Relaxed structures: FeBiO4

Hydrostatic pressure was applied to FeBiO4. The atoms and the lattice relaxed at each pressure.

FeBiO4 (I41/a), spin-polarized, unstable to distortion according to a learned potential, relaxed in PBEsol:
{"group": "I4_1/a", "origin": 2, "cell": {"a": 5.097, "c": 11.38}, "sites": [["Bi", "4b", 0, 0.25, 0.625], ["Fe", "4a", 0, 0.25, 0.125], ["O", "16f", 0.1457, 0.0108, 0.8038]]}

FeBiO4 (I41/a), spin-polarized, unstable to distortion according to a learned potential, relaxed in HSE06 (doubtful):
{"group": "I4_1/a", "origin": 2, "cell": {"a": 4.982, "c": 11.041}, "sites": [["Bi", "4b", 0, 0.25, 0.625], ["Fe", "4a", 0, 0.25, 0.125], ["O", "16f", 0.2132, 0.0124, 0.7936]]}

FeBiO4 (I41/a), at 1.5 GPa, spin-polarized, relaxed in r2SCAN:
{"group": "I4_1/a", "origin": 2, "cell": {"a": 5.085, "c": 11.203}, "sites": [["Bi", "4b", 0, 0.25, 0.625], ["Fe", "4a", 0, 0.25, 0.125], ["O", "16f", 0.1572, 0.0152, 0.8049]]}

FeBiO4 (I41/a), at 1.5 GPa, spin-polarized, relaxed in PBEsol:
{"group": "I4_1/a", "origin": 2, "cell": {"a": 5.083, "c": 11.302}, "sites": [["Bi", "4b", 0, 0.25, 0.625], ["Fe", "4a", 0, 0.25, 0.125], ["O", "16f", 0.1463, 0.0113, 0.8034]]}

FeBiO4 (I41/a), at 1.5 GPa, spin-polarized, relaxed in HSE06 (doubtful: the run may have ended in a false, metastable or unconverged electronic or spin state):
{"group": "I4_1/a", "origin": 2, "cell": {"a": 5.063, "c": 11.147}, "sites": [["Bi", "4b", 0, 0.25, 0.625], ["Fe", "4a", 0, 0.25, 0.125], ["O", "16f", 0.1645, 0.0176, 0.806]]}

FeBiO4 (I41/a), at 3 GPa, spin-polarized, relaxed in r2SCAN:
{"group": "I4_1/a", "origin": 2, "cell": {"a": 5.073, "c": 11.122}, "sites": [["Bi", "4b", 0, 0.25, 0.625], ["Fe", "4a", 0, 0.25, 0.125], ["O", "16f", 0.1579, 0.0157, 0.8045]]}

FeBiO4 (I41/a), at 3 GPa, spin-polarized, relaxed in PBEsol:
{"group": "I4_1/a", "origin": 2, "cell": {"a": 5.07, "c": 11.227}, "sites": [["Bi", "4b", 0, 0.25, 0.625], ["Fe", "4a", 0, 0.25, 0.125], ["O", "16f", 0.1471, 0.0118, 0.8031]]}

FeBiO4 (I41/a), at 3 GPa, spin-polarized, relaxed in HSE06 (doubtful: the run may have ended in a false, metastable or unconverged electronic or spin state):
{"group": "I4_1/a", "origin": 2, "cell": {"a": 5.053, "c": 11.059}, "sites": [["Bi", "4b", 0, 0.25, 0.625], ["Fe", "4a", 0, 0.25, 0.125], ["O", "16f", 0.1644, 0.0179, 0.8054]]}

FeBiO4 (I41/a), at 6 GPa, spin-polarized, relaxed in r2SCAN:
{"group": "I4_1/a", "origin": 2, "cell": {"a": 5.051, "c": 10.965}, "sites": [["Bi", "4b", 0, 0.25, 0.625], ["Fe", "4a", 0, 0.25, 0.125], ["O", "16f", 0.1595, 0.0163, 0.8036]]}

FeBiO4 (I41/a), at 6 GPa, spin-polarized, relaxed in PBEsol:
{"group": "I4_1/a", "origin": 2, "cell": {"a": 5.045, "c": 11.087}, "sites": [["Bi", "4b", 0, 0.25, 0.625], ["Fe", "4a", 0, 0.25, 0.125], ["O", "16f", 0.1489, 0.0126, 0.8025]]}

FeBiO4 (I41/a), at 6 GPa, spin-polarized, relaxed in HSE06 (doubtful: the run may have ended in a false, metastable or unconverged electronic or spin state):
{"group": "I4_1/a", "origin": 2, "cell": {"a": 5.034, "c": 10.911}, "sites": [["Bi", "4b", 0, 0.25, 0.625], ["Fe", "4a", 0, 0.25, 0.125], ["O", "16f", 0.1643, 0.0187, 0.8044]]}
